Relaxed structures: HfSnS4

A uniaxial stress strained HfSnS4 along [100]. Positive strain is tensile. Indices refer to the conventional cell of the ordered crystal (Cmmm). On the tetragonal axes of the simpler crystal in which Sn and Hf aren't told apart, [100] is of the type <110>. The atoms and the rest of the lattice relaxed, so that the only stress is the imposed one.

HfSnS4 (Cmmm), -1.5% uniaxial strain along [100], relaxed in PBEsol (GPAW):
{"group": "Cmmm", "cell": {"a": 8.33, "b": 8.567, "c": 3.751}, "sites": [["Hf", "2c", 0, 0.5, 0.5], ["S", "4h", 0.198, 0, 0.5], ["S", "4i", 0, 0.3068, 0], ["Sn", "2a", 0, 0, 0]]}

HfSnS4 (Cmmm), -0.75% uniaxial strain along [100], relaxed in PBEsol (GPAW):
{"group": "Cmmm", "cell": {"a": 8.393, "b": 8.58, "c": 3.737}, "sites": [["Hf", "2c", 0, 0.5, 0.5], ["S", "4h", 0.1983, 0, 0.5], ["S", "4i", 0, 0.3067, 0], ["Sn", "2a", 0, 0, 0]]}

HfSnS4 (Cmmm), +0.75% uniaxial strain along [100], relaxed in PBEsol (GPAW):
{"group": "Cmmm", "cell": {"a": 8.52, "b": 8.602, "c": 3.711}, "sites": [["Hf", "2c", 0, 0.5, 0.5], ["S", "4h", 0.1984, 0, 0.5], ["S", "4i", 0, 0.3065, 0], ["Sn", "2a", 0, 0, 0]]}

HfSnS4 (Cmmm), +1.5% uniaxial strain along [100], relaxed in PBEsol (GPAW):
{"group": "Cmmm", "cell": {"a": 8.584, "b": 8.612, "c": 3.7}, "sites": [["Hf", "2c", 0, 0.5, 0.5], ["S", "4h", 0.1984, 0, 0.5], ["S", "4i", 0, 0.3064, 0], ["Sn", "2a", 0, 0, 0]]}

HfSnS4 (Cmmm), +1.5% uniaxial strain along [100], other dimensions held, relaxed in PBEsol (GPAW):
{"group": "Cmmm", "cell": {"a": 8.584, "b": 8.591, "c": 3.724}, "sites": [["Hf", "2c", 0, 0.5, 0.5], ["S", "4h", 0.1982, 0, 0.5], ["S", "4i", 0, 0.3069, 0], ["Sn", "2a", 0, 0, 0]]}
